Relaxed structures from a DFT study of Sr on B's site in BN (P63/mmc)

They can include metastable forms and reference structures, such as a clean host or a free molecule. Learned potentials proposed many of the starting structures, and made any amorphous part.

A periodic cell (B47N48Sr, atomic moments summing to 0.8 μB), relaxed in r2SCAN+rVV10:
96
Lattice="3.7508 -6.4965 6.5286 -7.5016 0 6.5286 -5.001 -8.662 0" pbc="T T T"
N 0.01 -1.431 1.224
N -2.527 -5.825 1.267
B -3.79 -5.082 1.347
B -1.277 -0.714 1.265
B -2.531 -2.897 1.448
B -0.024 -2.881 1.442
B -1.288 -5.071 1.465
N -3.779 -3.623 1.472
N -1.277 -3.617 1.468
Sr -4.448 -7.674 2.845
N -5.013 -2.869 4.837
B -3.766 -12.244 4.937
N -2.523 -11.514 4.932
B -7.529 -10.073 4.948
N -8.768 -9.354 4.907
B -8.776 -7.903 4.911
N -0.022 -7.191 4.911
B -7.519 -5.743 4.93
B -0.013 -5.746 4.917
N 1.227 -5.02 4.884
B -6.267 -3.582 4.855
B -3.769 -3.578 4.926
B -1.27 -3.578 4.949
N -2.517 -2.856 4.923
B -5.03 -1.415 4.853
N -5.021 -11.516 4.976
B -2.51 -10.084 5.024
N -1.267 -9.356 4.968
B -1.258 -7.917 5.015
N -7.504 -7.188 4.983
N -6.261 -5.028 4.991
N -1.27 -5.024 4.961
B -5.022 -10.087 5.1
N -6.265 -9.349 5.068
B -2.51 -5.738 5.085
N -3.767 -5.027 5.066
N -3.769 -9.348 5.164
B -6.286 -7.909 5.188
N -2.519 -7.191 5.159
B -5.023 -5.727 5.179
N -5.019 -7.185 5.336
B -3.75 -7.916 5.376
N -11.044 -8.074 7.044
B -11.18 -9.448 7.485
B -9.938 -7.278 7.533
N -2.621 -14.462 7.913
B -3.805 -13.716 8.04
N -1.304 -12.205 8.046
N -10.008 -10.136 7.982
N -8.754 -7.959 8.017
N 1.221 -7.951 7.953
N -3.805 -12.269 8.114
B -2.549 -11.549 8.091
B -8.76 -9.405 8.069
B -1.278 -9.396 8.126
B -0.028 -7.227 8.097
N -7.539 -5.781 8.142
N -0.055 -5.785 8.142
N -6.287 -3.609 8.123
B -5.042 -11.554 8.218
N -7.527 -10.117 8.242
N -2.541 -10.097 8.172
N -1.278 -7.951 8.185
B -7.524 -7.223 8.184
B -6.292 -5.052 8.213
B -1.294 -5.061 8.249
B -5.026 -2.906 8.158
N -6.291 -12.279 8.257
B -7.535 -11.562 8.273
N -5.037 -10.108 8.261
B -6.282 -9.388 8.279
B -3.787 -9.385 8.256
N -6.281 -7.943 8.292
N -3.784 -7.942 8.286
B -5.033 -7.216 8.318
B -2.526 -7.225 8.278
N -5.045 -5.774 8.307
N -2.54 -5.785 8.288
B -3.786 -5.063 8.321
N -3.785 -3.621 8.287
N -5.009 -11.524 11.343
B -5.014 -10.082 11.326
N -3.764 -9.365 11.307
B -6.265 -12.256 11.39
N -7.518 -11.524 11.422
B -7.514 -10.088 11.413
N -6.267 -9.358 11.354
B -6.262 -7.912 11.388
B -3.758 -7.912 11.361
N -5.019 -7.191 11.397
N -2.519 -7.213 11.439
N -8.778 -13.683 11.549
N -6.251 -13.678 11.463
B -8.771 -12.264 11.477
B -5.004 -5.736 11.46
B -7.512 -14.42 11.926

A periodic cell (B99N100Sr, charge -1), relaxed in r2SCAN+rVV10:
200
Lattice="12.5026 0 0 6.2513 10.8276 0 0 0 13.0573" pbc="T T T"
N 1.488 0.576 0.476
B 7.574 10.036 0.927
B 2.562 1.389 1.009
N 6.264 9.376 1.179
B 17.449 10.096 1.224
N 11.154 0.649 1.277
N 2.488 2.838 1.29
B 13.714 3.602 1.436
B 6.247 7.94 1.411
N 8.756 9.349 1.422
N 16.219 9.335 1.402
N 3.758 0.696 1.465
B 9.995 1.399 1.473
B 3.726 3.573 1.467
N 3.739 5.027 1.526
N 13.754 5.061 1.458
B 4.988 5.757 1.545
B 14.992 5.76 1.497
N 4.996 7.205 1.494
N 7.489 7.202 1.537
N 14.99 7.198 1.546
B 16.235 7.914 1.474
B 10.005 10.079 1.495
B 14.987 10.083 1.521
N 8.711 0.696 1.558
B 4.992 1.424 1.593
B 7.484 1.421 1.634
N 4.988 2.867 1.567
N 7.487 2.868 1.648
N 9.994 2.864 1.622
B 6.24 3.589 1.611
B 8.755 3.58 1.644
B 11.273 3.594 1.615
N 6.238 5.035 1.599
N 11.231 5.059 1.586
B 7.49 5.755 1.604
B 9.99 5.76 1.63
B 12.492 5.758 1.555
N 12.49 7.205 1.619
B 8.742 7.916 1.558
B 11.241 7.92 1.64
B 13.739 7.921 1.587
N 11.242 9.363 1.646
N 13.735 9.362 1.617
B 12.492 10.086 1.649
N 6.233 0.701 1.674
N 12.511 2.961 1.661
N 8.737 5.036 1.653
N 9.987 7.205 1.653
Sr 12.91 0.98 2.699
B 6.253 0.738 4.891
N 5 1.46 4.926
N 7.504 1.461 4.902
B 5.002 2.905 4.908
B 7.503 2.905 4.895
N 3.749 3.625 4.937
N 6.251 3.626 4.876
N 8.753 3.626 4.932
B 3.75 5.071 4.883
B 6.252 5.071 4.865
B 8.753 5.07 4.895
B 13.753 5.072 4.947
N 5.001 5.793 4.86
N 7.502 5.793 4.877
N 10.004 5.791 4.904
N 12.504 5.79 4.921
N 15.003 5.791 4.882
B 5.001 7.237 4.884
B 7.504 7.235 4.911
B 10.005 7.235 4.892
B 12.504 7.234 4.873
B 15.004 7.236 4.858
N 6.253 7.962 4.941
N 8.752 7.96 4.928
N 11.254 7.957 4.883
N 13.754 7.957 4.86
N 16.255 7.962 4.877
B 11.256 9.399 4.901
B 13.755 9.401 4.871
B 16.252 9.402 4.939
N 12.504 10.123 4.883
N 15.006 10.124 4.915
B 3.758 0.737 5.011
B 8.751 0.739 4.951
B 10 2.909 5.027
B 11.253 5.072 4.953
B 8.759 9.397 5.015
N 10.003 10.123 4.974
N 2.501 1.46 5.136
N 10.002 1.462 5.074
B 2.505 2.912 5.064
N 11.252 3.628 5.075
N 13.754 3.627 5.079
B 6.251 9.394 5.071
N 7.504 10.126 5.139
N 17.508 10.129 5.062
B 11.237 0.74 5.207
B 12.5 2.922 5.186
B 1.266 0.736 5.308
N 12.502 1.464 5.306
N 7.487 2.873 8.149
B 6.236 3.595 8.142
N 3.736 5.038 8.14
N 6.237 5.039 8.122
N 8.738 5.039 8.148
B 4.986 5.76 8.13
B 7.487 5.76 8.136
N 4.987 7.204 8.129
N 7.488 7.204 8.139
N 9.989 7.205 8.148
N 12.489 7.204 8.147
N 14.989 7.204 8.133
B 13.739 7.926 8.145
B 16.239 7.926 8.147
N 13.739 9.37 8.141
N 3.737 0.708 8.207
N 6.237 0.707 8.151
N 8.737 0.707 8.18
N 11.237 0.707 8.248
B 4.987 1.429 8.178
B 7.487 1.429 8.164
B 9.987 1.43 8.229
N 2.486 2.874 8.222
N 4.986 2.873 8.153
N 9.987 2.874 8.213
B 3.735 3.594 8.18
B 8.738 3.595 8.174
B 11.238 3.596 8.237
B 13.738 3.595 8.241
N 11.238 5.039 8.19
N 13.738 5.039 8.187
B 9.988 5.761 8.166
B 12.488 5.76 8.183
B 14.988 5.76 8.158
B 6.237 7.926 8.163
B 8.738 7.926 8.168
B 11.239 7.926 8.155
N 6.237 9.37 8.2
N 8.738 9.369 8.197
N 11.238 9.37 8.155
N 16.239 9.369 8.166
B 7.488 10.092 8.245
B 9.988 10.092 8.198
B 12.489 10.091 8.154
B 14.989 10.091 8.169
B 17.489 10.091 8.222
N 1.236 0.707 8.256
B 2.486 1.429 8.258
B 12.488 1.429 8.288
N 12.488 2.874 8.265
N 5.011 1.459 11.32
B 5.007 2.902 11.328
N 3.761 3.626 11.306
B 3.757 5.064 11.324
B 6.257 5.066 11.338
N 5.007 5.787 11.312
N 7.507 5.785 11.338
N 15.009 5.787 11.342
B 5.008 7.231 11.299
B 7.506 7.23 11.303
B 15.01 7.23 11.348
N 6.256 7.947 11.266
N 8.758 7.947 11.302
N 16.259 7.952 11.313
B 6.264 9.401 11.333
B 8.742 9.4 11.348
B 16.266 9.402 11.345
B 3.745 0.747 11.364
B 6.257 0.738 11.359
B 8.763 0.738 11.376
N 2.518 1.469 11.422
N 7.507 1.458 11.372
N 10.004 1.46 11.376
B 2.507 2.892 11.376
B 7.508 2.901 11.379
B 10.01 2.899 11.408
N 6.258 3.623 11.351
N 8.755 3.624 11.393
N 11.254 3.624 11.405
N 13.758 3.623 11.41
B 8.758 5.065 11.376
B 11.258 5.06 11.399
B 13.758 5.057 11.388
N 10.007 5.787 11.375
N 12.507 5.788 11.386
B 10.006 7.23 11.354
B 12.508 7.229 11.386
N 11.257 7.953 11.377
N 13.759 7.953 11.373
B 11.251 9.401 11.379
B 13.76 9.399 11.376
N 7.502 10.101 11.402
N 10.005 10.12 11.376
N 12.507 10.119 11.378
N 15.008 10.119 11.358
N 17.509 10.119 11.356
B 11.273 0.748 11.451
N 12.499 1.462 11.522
B 12.505 2.881 11.467
B 1.262 0.73 11.904

A periodic cell (B99N100Sr, charge +1, atomic moments summing to 1.6 μB), relaxed in r2SCAN+rVV10:
200
Lattice="12.5026 0 0 6.2513 10.8276 0 0 0 13.0573" pbc="T T T"
N 1.376 0.648 1.132
N 12.498 3.02 1.19
N 11.154 0.669 1.278
B 2.538 1.448 1.26
B 9.975 1.452 1.341
B 11.227 3.635 1.309
B 13.772 3.636 1.275
B 7.514 10.069 1.274
B 17.495 10.083 1.322
N 2.509 2.891 1.363
N 9.988 2.897 1.403
N 6.253 9.371 1.376
N 3.77 0.717 1.477
N 8.735 0.72 1.514
B 3.757 3.613 1.532
N 11.244 5.071 1.5
N 13.758 5.071 1.471
B 12.501 5.784 1.53
B 6.251 7.931 1.536
N 8.764 9.368 1.485
N 16.243 9.372 1.493
B 10.01 10.1 1.529
B 14.997 10.103 1.544
N 6.251 0.721 1.647
B 5.01 1.447 1.584
B 7.494 1.448 1.605
N 5 2.889 1.61
N 7.498 2.89 1.626
B 6.25 3.612 1.643
B 8.742 3.615 1.557
N 3.751 5.052 1.597
N 8.748 5.054 1.624
B 5.002 5.773 1.629
B 7.498 5.773 1.643
B 9.994 5.78 1.597
B 15.01 5.78 1.569
N 5.001 7.216 1.599
N 7.5 7.216 1.61
N 10.002 7.219 1.649
N 12.502 7.221 1.632
N 15.002 7.219 1.62
B 8.752 7.931 1.592
B 11.252 7.94 1.643
B 13.752 7.941 1.628
B 16.252 7.933 1.577
N 11.254 9.383 1.64
N 13.751 9.383 1.633
B 12.503 10.105 1.642
N 6.25 5.053 1.657
Sr 12.619 1.457 3.026
B 6.254 0.72 4.908
N 4.999 1.443 4.936
N 7.507 1.443 4.928
B 5.004 2.887 4.939
B 7.504 2.886 4.932
N 6.254 3.608 4.902
B 3.752 5.054 4.94
B 6.254 5.053 4.902
B 8.755 5.053 4.933
N 5.002 5.775 4.904
N 7.505 5.775 4.9
N 10.007 5.772 4.931
N 15.001 5.772 4.938
B 5.002 7.219 4.935
B 7.505 7.219 4.935
B 10.006 7.219 4.909
B 12.505 7.221 4.909
B 15.004 7.22 4.911
N 8.753 7.944 4.934
N 11.254 7.941 4.894
N 13.755 7.941 4.894
N 16.256 7.945 4.932
B 11.256 9.384 4.91
B 13.754 9.384 4.905
N 12.504 10.106 4.893
B 3.758 0.718 5.026
B 8.75 0.719 5.013
N 3.748 3.606 4.987
N 8.759 3.607 4.975
B 11.255 5.058 5.022
B 13.753 5.058 5.024
N 12.504 5.772 4.974
N 6.254 7.946 4.98
B 8.76 9.382 5.026
B 16.251 9.383 5.013
N 10.002 10.107 4.974
N 15.008 10.108 4.964
B 2.511 2.893 5.144
B 9.996 2.892 5.129
B 6.253 9.375 5.134
N 2.496 1.441 5.184
N 10.009 1.442 5.168
N 11.259 3.606 5.178
N 13.749 3.604 5.179
N 7.503 10.112 5.183
N 17.507 10.112 5.168
B 1.272 0.708 5.421
B 11.234 0.711 5.39
B 12.502 2.911 5.41
N 12.503 1.443 5.535
N 3.752 0.721 8.22
N 6.253 0.719 8.179
N 8.751 0.719 8.221
B 5.004 1.443 8.197
B 7.501 1.443 8.198
N 2.502 2.888 8.248
N 5.002 2.886 8.19
N 7.502 2.886 8.19
N 10.002 2.887 8.249
B 3.754 3.609 8.212
B 6.252 3.608 8.181
B 8.751 3.61 8.212
N 3.751 5.052 8.191
N 6.252 5.052 8.173
N 8.752 5.053 8.189
N 11.252 5.054 8.223
N 13.752 5.053 8.223
B 5.002 5.773 8.181
B 7.501 5.774 8.18
B 10.001 5.776 8.198
B 12.502 5.776 8.215
B 15.004 5.774 8.2
N 5.001 7.217 8.187
N 7.502 7.218 8.187
N 10.003 7.219 8.18
N 12.503 7.218 8.177
N 15.003 7.216 8.18
B 6.251 7.937 8.209
B 8.752 7.939 8.197
B 11.253 7.94 8.178
B 13.753 7.938 8.178
B 16.253 7.937 8.196
N 6.252 9.383 8.244
N 8.753 9.383 8.22
N 11.253 9.383 8.176
N 13.754 9.382 8.175
N 16.253 9.381 8.219
B 10.005 10.104 8.212
B 12.504 10.103 8.177
B 15.002 10.103 8.21
N 1.252 0.721 8.284
N 11.251 0.72 8.288
B 2.505 1.444 8.265
B 9.998 1.442 8.266
B 12.502 1.443 8.31
N 12.503 2.889 8.288
B 11.25 3.612 8.268
B 13.755 3.612 8.267
B 7.503 10.102 8.263
B 17.502 10.101 8.264
B 1.252 0.723 11.331
B 11.259 0.723 11.346
N 2.506 1.445 11.332
N 12.507 1.444 11.307
B 2.506 2.889 11.344
B 12.506 2.885 11.34
N 13.758 3.61 11.341
N 7.505 10.104 11.335
B 3.755 0.723 11.369
B 6.256 0.723 11.413
B 8.757 0.722 11.388
N 5.005 1.445 11.396
N 7.506 1.444 11.411
N 10.007 1.445 11.362
B 5.006 2.888 11.395
B 7.505 2.888 11.412
B 10.004 2.888 11.368
N 3.756 3.61 11.376
N 6.255 3.609 11.419
N 8.755 3.611 11.399
N 11.255 3.61 11.353
B 3.756 5.053 11.391
B 6.255 5.053 11.419
B 8.754 5.054 11.406
B 11.255 5.053 11.381
B 13.758 5.053 11.371
N 5.006 5.774 11.409
N 7.505 5.774 11.419
N 10.005 5.774 11.405
N 12.507 5.774 11.389
N 15.008 5.774 11.389
B 5.006 7.217 11.393
B 7.505 7.217 11.399
B 10.005 7.218 11.411
B 12.507 7.218 11.411
B 15.008 7.217 11.4
N 6.255 7.939 11.38
N 8.755 7.941 11.399
N 11.255 7.94 11.421
N 13.758 7.94 11.415
N 16.258 7.939 11.392
B 6.256 9.382 11.35
B 8.756 9.384 11.371
B 11.257 9.384 11.413
B 13.758 9.384 11.415
B 16.259 9.383 11.379
N 10.006 10.106 11.386
N 12.507 10.106 11.422
N 15.009 10.105 11.395
N 17.509 10.105 11.352

A periodic cell (B99N100Sr, atomic moments summing to 0.8 μB), relaxed in r2SCAN+rVV10:
200
Lattice="12.5026 0 0 6.2513 10.8276 0 0 0 13.0573" pbc="T T T"
Sr 12.609 1.385 0.406
N 6.258 0.718 1.576
B 5.017 1.439 1.644
B 7.491 1.448 1.632
N 4.997 2.887 1.633
N 7.49 2.894 1.615
B 6.241 3.614 1.606
N 6.245 5.059 1.601
N 8.741 5.061 1.617
B 4.998 5.78 1.637
B 7.493 5.785 1.606
B 9.993 5.781 1.637
N 7.5 7.226 1.63
N 10.009 7.214 1.582
N 12.51 7.213 1.614
N 15.006 7.216 1.644
B 8.764 7.933 1.646
B 11.261 7.933 1.594
B 13.758 7.936 1.625
N 11.272 9.373 1.589
N 13.759 9.378 1.609
B 12.513 10.101 1.59
N 8.719 0.722 1.73
B 3.741 3.601 1.715
B 8.736 3.618 1.683
N 3.749 5.05 1.67
N 11.237 5.076 1.74
B 12.502 5.774 1.722
B 15.005 5.774 1.697
N 5.004 7.226 1.665
B 16.255 7.942 1.694
B 6.255 7.962 1.706
B 10.027 10.092 1.702
B 15.001 10.105 1.714
N 3.802 0.707 1.752
N 9.974 2.902 1.847
N 13.756 5.059 1.791
N 8.79 9.352 1.753
N 16.247 9.379 1.784
B 9.957 1.445 1.935
N 2.501 2.87 1.87
B 11.219 3.641 1.948
N 6.266 9.402 1.854
B 2.541 1.389 1.975
B 13.756 3.609 1.988
B 7.567 10.107 1.97
B 17.499 10.117 1.97
N 11.118 0.694 2.106
N 12.466 3.031 2.132
N 1.38 0.655 2.156
B 1.248 0.725 4.945
B 3.75 0.724 4.937
B 6.252 0.724 4.905
B 8.754 0.724 4.938
N 5.002 1.445 4.921
N 7.502 1.445 4.917
B 5.002 2.888 4.921
B 7.502 2.888 4.916
N 3.753 3.61 4.945
N 6.252 3.61 4.907
N 8.751 3.611 4.935
B 3.753 5.053 4.928
B 6.253 5.054 4.903
B 8.753 5.053 4.914
B 11.253 5.052 4.942
B 13.754 5.052 4.948
N 5.003 5.775 4.913
N 7.503 5.775 4.902
N 10.003 5.776 4.917
N 12.504 5.775 4.933
N 15.005 5.775 4.934
B 5.003 7.219 4.921
B 7.503 7.219 4.914
B 10.003 7.219 4.903
B 12.504 7.219 4.903
B 15.005 7.219 4.917
N 6.253 7.939 4.934
N 8.753 7.94 4.916
N 11.253 7.941 4.892
N 13.754 7.941 4.902
N 16.255 7.94 4.927
B 8.751 9.386 4.933
B 11.252 9.386 4.895
B 13.755 9.385 4.901
B 16.257 9.386 4.938
N 10.003 10.107 4.922
N 12.504 10.107 4.893
N 15.004 10.106 4.928
B 11.257 0.726 4.96
N 2.504 1.446 4.98
N 10.001 1.446 4.977
N 12.503 1.445 5.006
B 2.502 2.887 4.968
B 10.003 2.888 4.963
B 12.503 2.883 4.969
N 11.251 3.611 4.982
N 13.755 3.611 4.983
B 6.254 9.386 4.956
N 7.503 10.104 4.973
N 17.505 10.105 4.97
B 12.504 1.441 8.038
N 1.253 0.718 8.06
N 3.753 0.718 8.11
N 6.253 0.718 8.144
N 8.753 0.719 8.113
N 11.253 0.718 8.059
B 2.504 1.44 8.073
B 5.003 1.44 8.13
B 7.502 1.441 8.132
B 10.002 1.441 8.075
N 2.504 2.885 8.096
N 5.004 2.883 8.142
N 7.504 2.884 8.143
N 10.004 2.885 8.096
N 12.505 2.886 8.062
B 3.755 3.607 8.122
B 6.253 3.606 8.146
B 8.753 3.607 8.123
B 11.253 3.608 8.077
B 13.757 3.608 8.077
N 3.754 5.05 8.14
N 8.756 5.05 8.141
N 11.256 5.051 8.114
N 13.757 5.051 8.116
B 5.005 5.771 8.143
B 7.505 5.771 8.143
B 10.006 5.772 8.129
B 12.506 5.773 8.12
B 15.007 5.773 8.13
N 5.005 7.215 8.135
N 7.506 7.214 8.135
N 10.006 7.215 8.142
N 12.507 7.216 8.145
N 15.007 7.216 8.143
B 6.255 7.935 8.115
B 8.756 7.936 8.125
B 11.256 7.937 8.141
B 13.756 7.938 8.141
B 16.257 7.936 8.126
N 6.254 9.379 8.088
N 8.755 9.38 8.107
N 11.255 9.38 8.142
N 13.755 9.381 8.143
N 16.255 9.38 8.11
B 7.505 10.1 8.069
B 10.005 10.101 8.113
B 12.505 10.102 8.141
B 15.005 10.102 8.117
B 17.505 10.1 8.072
N 6.255 5.05 8.152
N 12.502 1.446 10.875
B 1.266 0.714 10.977
B 11.236 0.716 11
B 12.501 2.907 11.002
N 2.495 1.444 11.178
N 10.006 1.444 11.192
B 2.506 2.893 11.227
B 9.995 2.893 11.235
N 11.255 3.608 11.193
N 13.748 3.607 11.197
B 6.251 9.378 11.222
N 7.5 10.112 11.174
N 17.504 10.113 11.191
B 3.753 0.721 11.32
B 8.749 0.722 11.33
B 11.252 5.058 11.331
B 13.751 5.059 11.333
B 8.755 9.384 11.318
B 16.249 9.385 11.329
B 6.251 0.723 11.424
N 4.997 1.445 11.399
N 7.504 1.445 11.404
B 5 2.888 11.403
B 7.501 2.889 11.408
N 3.746 3.609 11.361
N 6.25 3.61 11.434
N 8.755 3.609 11.367
B 3.749 5.055 11.405
B 6.25 5.055 11.436
B 8.752 5.055 11.407
N 4.999 5.777 11.432
N 7.502 5.777 11.432
N 10.004 5.774 11.404
N 12.501 5.774 11.37
N 14.999 5.774 11.405
B 4.999 7.221 11.401
B 7.502 7.221 11.4
B 10.002 7.221 11.423
B 12.502 7.221 11.423
B 15.001 7.221 11.425
N 6.25 7.946 11.354
N 8.75 7.946 11.397
N 11.251 7.942 11.43
N 13.752 7.942 11.432
N 16.253 7.946 11.401
B 11.253 9.385 11.419
B 13.751 9.386 11.422
N 10 10.109 11.357
N 12.502 10.108 11.43
N 15.005 10.11 11.367

A periodic cell (B47N48Sr, charge -1), relaxed in r2SCAN+rVV10:
96
Lattice="3.7508 -6.4965 6.5286 -7.5016 0 6.5286 -5.001 -8.662 0" pbc="T T T"
B -1.271 -5.071 1.688
N -3.75 -3.597 1.715
N -1.252 -3.624 1.654
B -2.508 -2.898 1.657
B -0.006 -2.883 1.657
N -2.525 -1.474 1.684
B -3.713 -9.395 1.815
N -2.51 -5.785 1.844
N -0.004 -1.453 1.778
N -3.632 -8.023 1.901
B -2.481 -7.267 1.853
B -1.295 -0.73 1.928
B -3.778 -5.024 2.01
N -6.397 -8.04 2.225
N -4.998 -5.598 2.355
B -3.775 -12.254 4.749
N -2.514 -11.541 4.708
N 1.24 -5.041 4.707
B -2.523 -10.084 4.825
N -1.269 -9.37 4.846
N -0.016 -7.202 4.849
B -0.021 -5.762 4.834
N -5.012 -11.541 4.887
B -5.02 -10.09 4.927
N -8.772 -9.369 4.908
N -3.767 -9.375 4.917
B -8.766 -7.927 4.891
B -6.265 -7.926 4.935
B -3.778 -7.923 4.915
B -1.275 -7.922 4.884
N -2.518 -7.204 4.93
B -5.02 -5.768 4.913
B -2.522 -5.761 4.949
N -1.261 -5.04 4.923
B -6.271 -3.6 4.943
B -1.267 -3.596 4.927
N -5.021 -2.872 4.933
B -5.015 -1.433 4.86
B -7.515 -10.092 4.957
N -6.269 -9.376 4.988
N -7.529 -7.203 4.98
N -5.02 -7.208 4.984
B -7.521 -5.761 4.97
N -6.278 -5.035 4.999
N -3.763 -5.036 4.994
B -3.768 -3.6 4.965
N -2.516 -2.875 4.964
Sr -1.41 -13.561 7.082
N -5.011 -5.783 8.048
N -2.513 -5.789 8.037
B -3.757 -5.071 8.026
N -6.24 -12.287 8.139
B -7.486 -11.568 8.092
N -7.484 -10.129 8.125
B -6.239 -9.402 8.121
N -6.234 -7.956 8.107
N -3.756 -7.941 8.061
N -1.26 -7.947 8.096
B -5 -7.226 8.052
B -2.502 -7.231 8.055
N -7.506 -5.789 8.14
B -6.266 -5.061 8.081
B -1.263 -5.07 8.129
N -6.253 -3.621 8.115
N -3.738 -3.634 8.06
B -4.989 -2.914 8.119
B -4.975 -11.572 8.242
N -9.969 -10.158 8.227
N -4.993 -10.122 8.166
B -8.736 -9.405 8.197
B -3.753 -9.38 8.163
B -1.254 -9.385 8.215
B -7.483 -7.236 8.161
B -0.009 -7.231 8.186
N -2.52 -10.075 8.292
N -8.7 -7.964 8.26
N -0.046 -5.79 8.259
B -3.784 -13.776 8.55
N -3.74 -12.284 8.462
B -2.474 -11.5 8.612
N -8.767 -13.703 10.955
B -7.503 -14.433 11.096
B -8.768 -12.242 11.052
B -5.031 -5.771 11.053
N -7.524 -11.537 11.234
N -5.018 -7.202 11.222
N -2.518 -7.204 11.244
N -6.276 -13.701 11.284
B -6.266 -12.255 11.314
B -7.525 -10.086 11.343
B -6.275 -7.926 11.338
B -3.768 -7.934 11.283
N -5.029 -11.534 11.449
B -5.023 -10.091 11.422
N -6.273 -9.368 11.383
N -3.773 -9.366 11.418

A periodic cell (B99N100Sr, charge +1, atomic moments summing to 1.6 μB), relaxed in r2SCAN+rVV10:
200
Lattice="12.5026 0 0 6.2513 10.8276 0 0 0 13.0573" pbc="T T T"
N 1.385 0.655 1.074
N 11.131 0.663 1.114
B 7.527 10.075 1.192
B 17.481 10.081 1.203
B 2.537 1.456 1.274
B 9.97 1.455 1.298
N 6.253 9.386 1.32
N 2.514 2.893 1.413
N 9.989 2.893 1.431
B 13.766 3.616 1.442
N 8.769 9.369 1.427
N 16.238 9.369 1.419
N 3.771 0.719 1.474
N 8.733 0.719 1.482
N 12.503 2.967 1.526
B 3.76 3.615 1.549
B 11.238 3.617 1.456
B 6.252 7.94 1.502
B 16.25 7.933 1.54
B 10.014 10.102 1.502
B 14.993 10.102 1.498
N 6.252 0.721 1.638
B 5.011 1.449 1.582
B 7.494 1.449 1.589
N 5.005 2.891 1.605
N 7.499 2.891 1.615
B 6.252 3.615 1.635
B 8.744 3.615 1.565
N 3.755 5.056 1.614
N 6.252 5.058 1.649
N 8.749 5.056 1.631
N 11.247 5.06 1.578
N 13.758 5.06 1.565
B 5.004 5.779 1.623
B 7.499 5.778 1.633
B 9.997 5.778 1.621
B 12.502 5.776 1.6
B 15.009 5.777 1.604
N 5.004 7.224 1.575
N 7.5 7.223 1.585
N 10.003 7.219 1.639
N 15.002 7.218 1.619
B 8.756 7.933 1.557
B 11.254 7.939 1.639
B 13.752 7.939 1.627
N 11.255 9.382 1.624
N 13.751 9.382 1.617
B 12.503 10.105 1.63
N 12.503 7.217 1.651
Sr 12.531 1.041 3.039
B 6.252 0.719 4.91
N 4.998 1.442 4.938
N 7.506 1.442 4.933
B 5.002 2.886 4.938
B 7.503 2.886 4.932
N 6.252 3.607 4.898
B 3.751 5.053 4.937
B 6.253 5.052 4.901
B 8.754 5.053 4.929
N 5.001 5.775 4.906
N 7.504 5.775 4.902
N 10.005 5.772 4.928
N 15.002 5.772 4.933
B 5.001 7.218 4.949
B 7.504 7.217 4.949
B 10.005 7.218 4.911
B 12.504 7.218 4.904
B 15.003 7.218 4.912
N 8.751 7.945 4.944
N 11.253 7.94 4.893
N 13.755 7.94 4.892
N 16.256 7.945 4.942
B 11.255 9.382 4.911
B 13.753 9.382 4.908
N 12.504 10.105 4.892
B 3.757 0.719 5.035
B 8.749 0.719 5.027
N 3.747 3.606 4.981
N 8.758 3.606 4.97
B 11.254 5.056 5.008
B 13.753 5.056 5.012
N 12.504 5.772 4.964
N 6.252 7.945 5.004
B 8.759 9.381 5.04
B 16.249 9.382 5.033
N 10 10.106 4.983
N 15.007 10.107 4.976
B 2.508 2.894 5.134
B 9.998 2.893 5.124
N 2.498 1.442 5.195
N 10.007 1.442 5.185
N 11.256 3.607 5.16
N 13.751 3.607 5.165
B 6.253 9.371 5.17
N 7.501 10.114 5.199
N 17.507 10.115 5.191
B 1.275 0.717 5.438
B 11.23 0.718 5.425
B 12.503 2.911 5.354
N 12.503 1.449 5.521
N 3.751 0.722 8.224
N 6.251 0.722 8.18
N 8.75 0.722 8.224
B 5.002 1.444 8.201
B 7.499 1.445 8.2
N 5 2.888 8.193
N 7.501 2.888 8.188
B 3.752 3.611 8.217
B 6.25 3.61 8.182
B 8.749 3.611 8.213
N 3.75 5.053 8.194
N 6.25 5.053 8.171
N 8.75 5.054 8.189
N 11.25 5.056 8.231
N 13.752 5.055 8.231
B 5 5.774 8.182
B 7.499 5.775 8.18
B 10 5.777 8.202
B 12.501 5.777 8.219
B 15.003 5.776 8.205
N 5 7.218 8.185
N 7.501 7.219 8.187
N 10.001 7.22 8.182
N 12.501 7.22 8.18
N 15.002 7.219 8.181
B 6.25 7.938 8.206
B 8.751 7.939 8.195
B 11.251 7.941 8.181
B 13.751 7.941 8.18
B 16.251 7.939 8.195
N 6.25 9.383 8.238
N 8.751 9.384 8.218
N 11.251 9.385 8.176
N 13.752 9.384 8.175
N 16.252 9.384 8.214
B 10.002 10.105 8.212
B 12.502 10.106 8.179
B 15.001 10.106 8.209
N 1.251 0.722 8.279
N 11.25 0.722 8.278
B 2.504 1.445 8.269
B 9.997 1.446 8.266
B 12.502 1.446 8.308
N 2.5 2.889 8.254
N 10.001 2.889 8.251
N 12.501 2.891 8.296
B 11.25 3.614 8.271
B 13.754 3.613 8.274
B 7.502 10.103 8.261
B 17.501 10.103 8.259
B 1.251 0.722 11.323
B 11.256 0.722 11.327
N 2.505 1.444 11.329
N 10.003 1.444 11.338
N 12.505 1.442 11.306
B 6.254 9.381 11.316
B 8.755 9.381 11.35
B 16.255 9.381 11.348
N 7.504 10.102 11.309
N 17.506 10.102 11.313
B 3.754 0.721 11.358
B 6.254 0.721 11.399
B 8.754 0.721 11.364
N 5.004 1.442 11.386
N 7.504 1.442 11.395
B 2.504 2.886 11.369
B 5.005 2.886 11.399
B 7.503 2.886 11.404
B 10.004 2.886 11.377
B 12.505 2.882 11.37
N 3.754 3.608 11.395
N 6.253 3.608 11.418
N 8.753 3.608 11.403
N 11.255 3.607 11.398
N 13.755 3.607 11.394
B 3.754 5.051 11.408
B 6.254 5.051 11.414
B 8.754 5.051 11.415
B 11.254 5.051 11.421
B 13.755 5.051 11.416
N 5.004 5.772 11.408
N 7.504 5.773 11.414
N 10.004 5.773 11.424
N 12.505 5.773 11.429
N 15.006 5.772 11.416
B 5.003 7.215 11.377
B 7.504 7.215 11.381
B 10.005 7.216 11.413
B 12.505 7.216 11.429
B 15.005 7.216 11.405
N 6.254 7.937 11.353
N 8.754 7.938 11.379
N 11.255 7.939 11.425
N 13.755 7.938 11.419
N 16.256 7.937 11.374
B 11.255 9.382 11.405
B 13.755 9.382 11.403
N 10.005 10.104 11.371
N 12.505 10.104 11.412
N 15.005 10.104 11.369
